Relaxed structures: Sc2CoSiGe

In Sc2CoSiGe, every Si atom was replaced by C, Al, Ga or Sn. Each began in the structure of Sc2CoSiGe, and the atoms and the lattice relaxed within its symmetry.

Sc2CoCGe (C2/m), relaxed in PBEsol (GPAW):
{"group": "C2/m", "cell": {"a": 9.891, "b": 3.454, "c": 9.112, "beta": 118.16}, "sites": [["C", "4i", 0.1696, 0.5, 0.5749], ["Co", "4i", 0.2289, 0.5, 0.3949], ["Ge", "4i", 0.0243, 0.5, 0.8729], ["Sc", "4i", 0.0092, 0, 0.6473], ["Sc", "4i", 0.1969, 0, 0.1335]]}

Sc2CoCGe (C2/m), relaxed in HSE06 (our DFT code):
{"group": "C2/m", "cell": {"a": 9.901, "b": 3.51, "c": 9.122, "beta": 117.49}, "sites": [["C", "4i", 0.1764, 0.5, 0.578], ["Co", "4i", 0.2349, 0.5, 0.4006], ["Ge", "4i", 0.0279, 0.5, 0.8776], ["Sc", "4i", 0.0024, 0, 0.648], ["Sc", "4i", 0.1969, 0, 0.1348]]}

Sc2CoAlGe (C2/m), relaxed in PBEsol (GPAW):
{"group": "C2/m", "cell": {"a": 9.696, "b": 3.962, "c": 9.726, "beta": 114.84}, "sites": [["Al", "4i", 0.1662, 0.5, 0.5516], ["Co", "4i", 0.2157, 0.5, 0.3209], ["Ge", "4i", 0.0288, 0.5, 0.8843], ["Sc", "4i", 0.0091, 0, 0.6775], ["Sc", "4i", 0.1839, 0, 0.1163]]}

Sc2CoAlGe (C2/m), relaxed in HSE06 (our DFT code):
{"group": "C2/m", "cell": {"a": 9.748, "b": 3.99, "c": 9.771, "beta": 114.89}, "sites": [["Al", "4i", 0.1706, 0.5, 0.5527], ["Co", "4i", 0.2185, 0.5, 0.3221], ["Ge", "4i", 0.0259, 0.5, 0.8834], ["Sc", "4i", 0.0114, 0, 0.6761], ["Sc", "4i", 0.1849, 0, 0.1176]]}

Sc2CoGaGe (C2/m), relaxed in PBEsol (GPAW):
{"group": "C2/m", "cell": {"a": 9.757, "b": 3.979, "c": 9.616, "beta": 116.04}, "sites": [["Co", "4i", 0.2183, 0.5, 0.3322], ["Ga", "4i", 0.154, 0.5, 0.5573], ["Ge", "4i", 0.0266, 0.5, 0.8818], ["Sc", "4i", 0.0016, 0, 0.3294], ["Sc", "4i", 0.1849, 0, 0.1174]]}

Sc2CoGaGe (C2/m), relaxed in HSE06 (our DFT code):
{"group": "C2/m", "cell": {"a": 9.772, "b": 3.997, "c": 9.701, "beta": 115.71}, "sites": [["Co", "4i", 0.2198, 0.5, 0.3282], ["Ga", "4i", 0.1589, 0.5, 0.556], ["Ge", "4i", 0.0248, 0.5, 0.8825], ["Sc", "4i", 0.0012, 0, 0.6708], ["Sc", "4i", 0.1864, 0, 0.1198]]}

Sc2CoSnGe (C2/m), relaxed in PBEsol (GPAW):
{"group": "C2/m", "cell": {"a": 9.941, "b": 4.063, "c": 9.834, "beta": 114.5}, "sites": [["Co", "4i", 0.2078, 0.5, 0.31], ["Ge", "4i", 0.0287, 0.5, 0.8862], ["Sc", "4i", 0.009, 0, 0.688], ["Sc", "4i", 0.1809, 0, 0.1108], ["Sn", "4i", 0.1603, 0.5, 0.5555]]}

Sc2CoSnGe (C2/m), relaxed in HSE06 (our DFT code):
{"group": "C2/m", "cell": {"a": 9.995, "b": 4.101, "c": 9.886, "beta": 114.84}, "sites": [["Co", "4i", 0.2117, 0.5, 0.3113], ["Ge", "4i", 0.0251, 0.5, 0.8854], ["Sc", "4i", 0.01, 0, 0.6878], ["Sc", "4i", 0.1825, 0, 0.1123], ["Sn", "4i", 0.1607, 0.5, 0.5538]]}

Sc2CoGaGe (C2/m), held on the lattice of Sc2CoSiGe, relaxed in r2SCAN (our DFT code):
{"group": "C2/m", "cell": {"a": 9.9, "b": 3.95, "c": 9.537, "beta": 118.82}, "sites": [["Co", "4i", 0.2212, 0.5, 0.361], ["Ga", "4i", 0.146, 0.5, 0.566], ["Ge", "4i", 0.0218, 0.5, 0.8776], ["Sc", "4i", 0.0063, 0, 0.3319], ["Sc", "4i", 0.1835, 0, 0.1115]]}

Sc2CoGaGe (C2/m), held on the lattice of Sc2CoSiGe, relaxed in PBEsol (GPAW):
{"group": "C2/m", "cell": {"a": 9.845, "b": 3.93, "c": 9.46, "beta": 118.76}, "sites": [["Co", "4i", 0.2197, 0.5, 0.3583], ["Ga", "4i", 0.1459, 0.5, 0.5658], ["Ge", "4i", 0.0235, 0.5, 0.8782], ["Sc", "4i", 0.0041, 0, 0.3301], ["Sc", "4i", 0.1831, 0, 0.1112]]}

Sc2CoGaGe (C2/m), held on the lattice of Sc2CoSiGe, relaxed in HSE06 (our DFT code):
{"group": "C2/m", "cell": {"a": 9.869, "b": 3.954, "c": 9.504, "beta": 118.8}, "sites": [["Co", "4i", 0.2231, 0.5, 0.3647], ["Ga", "4i", 0.147, 0.5, 0.5672], ["Ge", "4i", 0.0197, 0.5, 0.8765], ["Sc", "4i", 0.0082, 0, 0.3328], ["Sc", "4i", 0.184, 0, 0.1104]]}
